Relaxed structures: Nb6C5

In Nb6C5, every Nb atom was replaced by Cr or Mo. Each began in the structure of Nb6C5, and the atoms and the lattice relaxed within its symmetry.

Nb6C5 (C2/m), relaxed in PBEsol (our DFT code):
{"group": "C2/m", "cell": {"a": 5.45, "b": 9.418, "c": 5.439, "beta": 109.64}, "sites": [["C", "2a", 0, 0, 0], ["C", "4g", 0, 0.3333, 0], ["C", "4h", 0, 0.1648, 0.5], ["Nb", "4i", 0.2365, 0, 0.7633], ["Nb", "8j", 0.2413, 0.176, 0.2463]]}

Nb6C5 (C2/m), relaxed in SG4 (VASP):
{"group": "C2/m", "cell": {"a": 5.441, "b": 9.403, "c": 5.43, "beta": 109.64}, "sites": [["C", "2a", 0, 0, 0], ["C", "4g", 0, 0.3332, 0], ["C", "4h", 0, 0.1648, 0.5], ["Nb", "4i", 0.2368, 0, 0.763], ["Nb", "8j", 0.2416, 0.1758, 0.2463]]}

Nb6C5 (C2/m), relaxed in HSE06 (our DFT code):
{"group": "C2/m", "cell": {"a": 5.457, "b": 9.43, "c": 5.446, "beta": 109.67}, "sites": [["C", "2a", 0, 0, 0], ["C", "4g", 0, 0.3331, 0], ["C", "4h", 0, 0.1647, 0.5], ["Nb", "4i", 0.2354, 0, 0.7642], ["Nb", "8j", 0.2406, 0.1768, 0.2463]]}

Nb6C5 (C2/m), relaxed in HISS+SOC (our DFT code):
{"group": "C2/m", "cell": {"a": 5.441, "b": 9.406, "c": 5.43, "beta": 109.68}, "sites": [["C", "2a", 0, 0, 0], ["C", "4g", 0, 0.333, 0], ["C", "4h", 0, 0.1645, 0.5], ["Nb", "4i", 0.2355, 0, 0.7641], ["Nb", "8j", 0.2407, 0.1767, 0.2465]]}

Cr6C5 (C2/m), relaxed in PBEsol (our DFT code):
{"group": "C2/m", "cell": {"a": 4.948, "b": 8.589, "c": 4.912, "beta": 109.59}, "sites": [["C", "2a", 0, 0, 0], ["C", "4g", 0, 0.3412, 0], ["C", "4h", 0, 0.1666, 0.5], ["Cr", "4i", 0.2247, 0, 0.7738], ["Cr", "8j", 0.2304, 0.1853, 0.2401]]}

Cr6C5 (C2/m), relaxed in HSE06 (our DFT code):
{"group": "C2/m", "cell": {"a": 4.946, "b": 8.655, "c": 4.899, "beta": 110.0}, "sites": [["C", "2a", 0, 0, 0], ["C", "4g", 0, 0.3423, 0], ["C", "4h", 0, 0.1678, 0.5], ["Cr", "4i", 0.2206, 0, 0.7807], ["Cr", "8j", 0.226, 0.1905, 0.2372]]}

Cr6C5 (C2/m), relaxed in HISS+SOC (our DFT code):
{"group": "C2/m", "cell": {"a": 4.929, "b": 8.532, "c": 4.942, "beta": 109.94}, "sites": [["C", "2a", 0, 0, 0], ["C", "4g", 0, 0.338, 0], ["C", "4h", 0, 0.1659, 0.5], ["Cr", "4i", 0.2223, 0, 0.781], ["Cr", "8j", 0.2371, 0.1806, 0.2464]]}

Mo6C5 (C2/m), relaxed in SG4 (VASP):
{"group": "C2/m", "cell": {"a": 5.296, "b": 9.195, "c": 5.272, "beta": 109.63}, "sites": [["C", "2a", 0, 0, 0], ["C", "4g", 0, 0.34, 0], ["C", "4h", 0, 0.1669, 0.5], ["Mo", "4i", 0.2281, 0, 0.7626], ["Mo", "8j", 0.2398, 0.1772, 0.2409]]}

Mo6C5 (C2/m), relaxed in HSE06 (our DFT code):
{"group": "C2/m", "cell": {"a": 5.326, "b": 9.324, "c": 5.26, "beta": 110.0}, "sites": [["C", "2a", 0, 0, 0], ["C", "4g", 0, 0.3431, 0], ["C", "4h", 0, 0.1666, 0.5], ["Mo", "4i", 0.2225, 0, 0.773], ["Mo", "8j", 0.2347, 0.1835, 0.2359]]}

Mo6C5 (C2/m), relaxed in HISS+SOC (our DFT code):
{"group": "C2/m", "cell": {"a": 5.314, "b": 9.316, "c": 5.236, "beta": 110.17}, "sites": [["C", "2a", 0, 0, 0], ["C", "4g", 0, 0.3441, 0], ["C", "4h", 0, 0.1669, 0.5], ["Mo", "4i", 0.2211, 0, 0.7747], ["Mo", "8j", 0.2339, 0.1843, 0.2339]]}

Mo6C5 (C2/m), held on the lattice of Nb6C5, relaxed in PBEsol (our DFT code):
{"group": "C2/m", "cell": {"a": 5.45, "b": 9.418, "c": 5.439, "beta": 109.64}, "sites": [["C", "2a", 0, 0, 0], ["C", "4g", 0, 0.3436, 0], ["C", "4h", 0, 0.167, 0.5], ["Mo", "4i", 0.2184, 0, 0.7782], ["Mo", "8j", 0.2293, 0.1881, 0.2362]]}

Mo6C5 (C2/m), held on the lattice of Nb6C5, relaxed in r2SCAN (our DFT code):
{"group": "C2/m", "cell": {"a": 5.49, "b": 9.489, "c": 5.48, "beta": 109.67}, "sites": [["C", "2a", 0, 0, 0], ["C", "4g", 0, 0.3443, 0], ["C", "4h", 0, 0.1677, 0.5], ["Mo", "4i", 0.2162, 0, 0.7827], ["Mo", "8j", 0.2271, 0.1912, 0.2359]]}

Mo6C5 (C2/m), held on the lattice of Nb6C5, relaxed in HSE06 (our DFT code):
{"group": "C2/m", "cell": {"a": 5.457, "b": 9.431, "c": 5.446, "beta": 109.67}, "sites": [["C", "2a", 0, 0, 0], ["C", "4g", 0, 0.3449, 0], ["C", "4h", 0, 0.1681, 0.5], ["Mo", "4i", 0.2145, 0, 0.7818], ["Mo", "8j", 0.2273, 0.1912, 0.2339]]}

Mo6C5 (C2/m), held on the lattice of Nb6C5, relaxed in HISS+SOC (our DFT code):
{"group": "C2/m", "cell": {"a": 5.441, "b": 9.406, "c": 5.43, "beta": 109.68}, "sites": [["C", "2a", 0, 0, 0], ["C", "4g", 0, 0.3457, 0], ["C", "4h", 0, 0.1685, 0.5], ["Mo", "4i", 0.2126, 0, 0.7815], ["Mo", "8j", 0.2271, 0.1916, 0.2322]]}
